Relaxed structures: Ti2Cu3Al3

One point defect at a time was put into Ti2Cu3Al3: Ti-on-Al antisite (site 1 of 3); Al vacancy (site 2 of 3); Cu-on-Ti antisite. The perfect cell has 32 atoms. Its lattice was held, and the atoms relaxed.

Ti2Cu3Al3 (Pmmm), relaxed in r2SCAN:
{"group": "Pmmm", "cell": {"a": 3.84, "b": 3.914, "c": 7.509}, "sites": [["Al", "1d", 0.5, 0, 0.5], ["Al", "1e", 0, 0.5, 0], ["Al", "1g", 0, 0.5, 0.5], ["Cu", "1b", 0.5, 0, 0], ["Cu", "2t", 0.5, 0.5, 0.2494], ["Ti", "2q", 0, 0, 0.2492]]}

Ti2Cu3Al3 (Pmmm), relaxed in PBEsol:
{"group": "Pmmm", "cell": {"a": 3.831, "b": 3.903, "c": 7.45}, "sites": [["Al", "1d", 0.5, 0, 0.5], ["Al", "1e", 0, 0.5, 0], ["Al", "1g", 0, 0.5, 0.5], ["Cu", "1b", 0.5, 0, 0], ["Cu", "2t", 0.5, 0.5, 0.2476], ["Ti", "2q", 0, 0, 0.2496]]}

Ti2Cu3Al3 (Pmmm), relaxed in r2SCAN+D3(BJ)-ATM:
{"group": "Pmmm", "cell": {"a": 3.825, "b": 3.898, "c": 7.476}, "sites": [["Al", "1d", 0.5, 0, 0.5], ["Al", "1e", 0, 0.5, 0], ["Al", "1g", 0, 0.5, 0.5], ["Cu", "1b", 0.5, 0, 0], ["Cu", "2t", 0.5, 0.5, 0.2491], ["Ti", "2q", 0, 0, 0.2493]]}

A neutral Ti-on-Al antisite (site 1 of 3) in Ti2Cu3Al3 (Pmmm), 32-atom cell, relaxed in r2SCAN:
{"group": "Fmmm", "cell": {"a": 7.828, "b": 15.018, "c": 15.359}, "sites": [["Al", "4b", 0, 0, 0.5], ["Al", "8i", 0, 0, 0.2499], ["Al", "16j", 0.25, 0.25, 0.1272], ["Al", "16n", 0.2489, 0, 0.3737], ["Cu", "8c", 0, 0.25, 0.25], ["Cu", "8h", 0, 0.2474, 0], ["Cu", "16k", 0.25, 0.1244, 0.25], ["Cu", "16o", 0.2455, 0.1273, 0.5], ["Ti", "4a", 0, 0, 0], ["Ti", "16m", 0, 0.125, 0.1246], ["Ti", "16m", 0, 0.1255, 0.3743]]}

A neutral Ti-on-Al antisite (site 1 of 3) in Ti2Cu3Al3 (Pmmm), 32-atom cell, relaxed in PBEsol:
{"group": "Fmmm", "cell": {"a": 7.806, "b": 14.9, "c": 15.325}, "sites": [["Al", "4a", 0, 0, 0], ["Al", "8i", 0, 0, 0.2502], ["Al", "16j", 0.25, 0.25, 0.1266], ["Al", "16n", 0.2489, 0, 0.126], ["Cu", "8c", 0, 0.25, 0.25], ["Cu", "8h", 0, 0.2479, 0.5], ["Cu", "16k", 0.25, 0.1253, 0.25], ["Cu", "16o", 0.2456, 0.1276, 0], ["Ti", "4b", 0, 0, 0.5], ["Ti", "16m", 0, 0.1247, 0.3759], ["Ti", "16m", 0, 0.1253, 0.1257]]}

A neutral Ti-on-Al antisite (site 1 of 3) in Ti2Cu3Al3 (Pmmm), 32-atom cell, relaxed in r2SCAN+D3(BJ)-ATM:
{"group": "Fmmm", "cell": {"a": 7.796, "b": 14.952, "c": 15.299}, "sites": [["Al", "4a", 0, 0, 0], ["Al", "8i", 0, 0, 0.2502], ["Al", "16j", 0.25, 0.25, 0.1271], ["Al", "16n", 0.2488, 0, 0.1264], ["Cu", "8c", 0, 0.25, 0.25], ["Cu", "8h", 0, 0.2475, 0.5], ["Cu", "16k", 0.25, 0.1246, 0.25], ["Cu", "16o", 0.2454, 0.1274, 0], ["Ti", "4b", 0, 0, 0.5], ["Ti", "16m", 0, 0.125, 0.3754], ["Ti", "16m", 0, 0.1255, 0.1257]]}

A neutral Al vacancy (site 2 of 3) in Ti2Cu3Al3 (Pmmm), 32-atom cell, relaxed in r2SCAN:
{"group": "Fmmm", "cell": {"a": 7.828, "b": 15.018, "c": 15.359}, "sites": [["Al", "4b", 0, 0, 0.5], ["Al", "8c", 0, 0.25, 0.25], ["Al", "8h", 0, 0.2443, 0.5], ["Al", "8i", 0, 0, 0.2458], ["Al", "16j", 0.25, 0.25, 0.1223], ["Cu", "16m", 0, 0.1261, 0.378], ["Cu", "16m", 0, 0.1276, 0.1275], ["Cu", "16n", 0.24, 0, 0.3705], ["Ti", "16k", 0.25, 0.1263, 0.25], ["Ti", "16o", 0.2315, 0.1158, 0]]}

A neutral Al vacancy (site 2 of 3) in Ti2Cu3Al3 (Pmmm), 32-atom cell, relaxed in PBEsol:
{"group": "Fmmm", "cell": {"a": 7.806, "b": 14.9, "c": 15.325}, "sites": [["Al", "4b", 0, 0, 0.5], ["Al", "8c", 0, 0.25, 0.25], ["Al", "8h", 0, 0.2433, 0.5], ["Al", "8i", 0, 0, 0.2477], ["Al", "16j", 0.25, 0.25, 0.1221], ["Cu", "16m", 0, 0.1248, 0.3779], ["Cu", "16m", 0, 0.1254, 0.1275], ["Cu", "16n", 0.2435, 0, 0.3705], ["Ti", "16k", 0.25, 0.1267, 0.25], ["Ti", "16o", 0.2292, 0.115, 0]]}

A neutral Al vacancy (site 2 of 3) in Ti2Cu3Al3 (Pmmm), 32-atom cell, relaxed in r2SCAN+D3(BJ)-ATM:
{"group": "Fmmm", "cell": {"a": 7.796, "b": 14.952, "c": 15.299}, "sites": [["Al", "4b", 0, 0, 0.5], ["Al", "8c", 0, 0.25, 0.25], ["Al", "8h", 0, 0.2439, 0.5], ["Al", "8i", 0, 0, 0.2461], ["Al", "16j", 0.25, 0.25, 0.1222], ["Cu", "16m", 0, 0.1258, 0.378], ["Cu", "16m", 0, 0.1271, 0.1274], ["Cu", "16n", 0.241, 0, 0.3706], ["Ti", "16k", 0.25, 0.1264, 0.25], ["Ti", "16o", 0.2307, 0.1155, 0]]}

A neutral Cu-on-Ti antisite in Ti2Cu3Al3 (Pmmm), 32-atom cell, relaxed in r2SCAN:
{"group": "Fmm2", "cell": {"a": 7.828, "b": 15.359, "c": 15.018}, "sites": [["Al", "8b", 0.25, 0.25, 0.2509], ["Al", "8b", 0.25, 0.25, 0.4995], ["Al", "8c", 0, 0.1234, 0.2495], ["Al", "8c", 0, 0.1249, 0.7488], ["Al", "8d", 0.2389, 0, 0.0031], ["Al", "8d", 0.2451, 0, 0.2472], ["Cu", "4a", 0, 0, 0.1249], ["Cu", "8c", 0, 0.1226, 0.0006], ["Cu", "8c", 0, 0.1251, 0.5014], ["Cu", "16e", 0.2483, 0.1232, 0.3743], ["Cu", "16e", 0.2483, 0.1249, 0.1248], ["Ti", "4a", 0, 0, 0.3809], ["Ti", "4a", 0, 0, 0.6232], ["Ti", "4a", 0, 0, 0.8708], ["Ti", "8c", 0, 0.2468, 0.8764], ["Ti", "8c", 0, 0.2486, 0.6244]]}

A neutral Cu-on-Ti antisite in Ti2Cu3Al3 (Pmmm), 32-atom cell, relaxed in PBEsol:
{"group": "Fmm2", "cell": {"a": 7.806, "b": 15.325, "c": 14.9}, "sites": [["Al", "8b", 0.25, 0.25, 0.0006], ["Al", "8b", 0.25, 0.25, 0.2491], ["Al", "8c", 0, 0.1234, 0.7505], ["Al", "8c", 0, 0.1249, 0.251], ["Al", "8d", 0.2396, 0, 0.997], ["Al", "8d", 0.2453, 0, 0.7526], ["Cu", "4a", 0, 0, 0.8758], ["Cu", "8c", 0, 0.123, 0.9997], ["Cu", "8c", 0, 0.1252, 0.4986], ["Cu", "16e", 0.2483, 0.1233, 0.6247], ["Cu", "16e", 0.2485, 0.125, 0.8759], ["Ti", "4a", 0, 0, 0.1292], ["Ti", "4a", 0, 0, 0.3765], ["Ti", "4a", 0, 0, 0.6191], ["Ti", "8c", 0, 0.2471, 0.1238], ["Ti", "8c", 0, 0.2486, 0.3755]]}

A neutral Cu-on-Ti antisite in Ti2Cu3Al3 (Pmmm), 32-atom cell, relaxed in r2SCAN+D3(BJ)-ATM:
{"group": "Fmm2", "cell": {"a": 7.796, "b": 15.299, "c": 14.952}, "sites": [["Al", "8b", 0.25, 0.25, 0.0005], ["Al", "8b", 0.25, 0.25, 0.2491], ["Al", "8c", 0, 0.1234, 0.7506], ["Al", "8c", 0, 0.1249, 0.2512], ["Al", "8d", 0.239, 0, 0.9968], ["Al", "8d", 0.2451, 0, 0.7528], ["Cu", "4a", 0, 0, 0.8751], ["Cu", "8c", 0, 0.1227, 0.9994], ["Cu", "8c", 0, 0.125, 0.4986], ["Cu", "16e", 0.2481, 0.1248, 0.8753], ["Cu", "16e", 0.2483, 0.1233, 0.6255], ["Ti", "4a", 0, 0, 0.1292], ["Ti", "4a", 0, 0, 0.3768], ["Ti", "4a", 0, 0, 0.6192], ["Ti", "8c", 0, 0.247, 0.1237], ["Ti", "8c", 0, 0.2485, 0.3756]]}
